Crystal record: W2O3 (P63/mmc)

This crystal was built from W2N3 (P63/mmc) by replacing N by O.

The geometry is from rVV10 (our DFT code, 420 eV cutoff) under symmetry constraints. Values from the hybrid HSE06+D3(BJ) (our DFT code) and r2SCAN+D3(BJ) (VASP) follow a separate relaxation.

Computing times, on virtual CPUs of a shared AMD EPYC server
Method | k-points | One run
rVV10 (our DFT code) | 13×13×2 | 18 s on 1 CPU
r2SCAN+D3(BJ) (VASP) | 13×13×2 | not given
HSE06+D3(BJ) (our DFT code) | 12×12×2 | 36 s on 4 CPUs
One run is the wall time to compute the 10-atom cell from scratch, at fixed geometry with those k-points, plus any analysis of its bands, orbitals and charges, which differs between methods.

A machine-learned potential finds that this structure, once disturbed, distorts and gains at least 185 meV per atom. HSE06+D3(BJ) (our DFT code): In tests on layered crystals, this functional made a layer's own lattice about 1% too small, and put the layers about 3% too close. HSE06+D3(BJ) tends to make a metal's bands too wide and its moments too large, so a GGA is often nearer to measurement. The density of states is a broadened average over interpolated bands, and can be 20% or more from the value at the Fermi level itself. The geometry comes from the rVV10 functional, which tends to make lattice constants too large, by up to about 3%.

The crystal is hexagonal (P63/mmc). Its primitive cell in JSON:
{"lattice_angstrom": [[2.8282, 0.0, 0.0], [-1.4141, 2.4493, 0.0], [0.0, 0.0, 16.8775]], "species": ["O", "O", "O", "O", "O", "O", "W", "W", "W", "W"], "fractional": [[0.3333, 0.6667, 0.25], [0.6667, 0.3333, 0.75], [0.3333, 0.6667, 0.0733], [0.6667, 0.3333, 0.9267], [0.6667, 0.3333, 0.5733], [0.3333, 0.6667, 0.4267], [0.3333, 0.6667, 0.6489], [0.6667, 0.3333, 0.3511], [0.6667, 0.3333, 0.1489], [0.3333, 0.6667, 0.8511]]}

Method | Formation energy (eV/atom) | Volume per atom (Å³) | Density of states at E_F (states/eV per atom) | Highest phonon at Γ (cm⁻¹)
rVV10 | −1.209 | 11.69 | 0.60 | 648
HSE06+D3(BJ) | −0.894 | 10.84 | 0.41 | 730
r2SCAN+D3(BJ) | −1.178 | 11.27 | 0.53 | 694

It has no band gap in rVV10, and the states at the Fermi level are mainly W d. It has none in HSE06+D3(BJ) either.

At 0 K, rVV10 finds it unstable, with imaginary vibration at the zone centre (down to 374i cm⁻¹).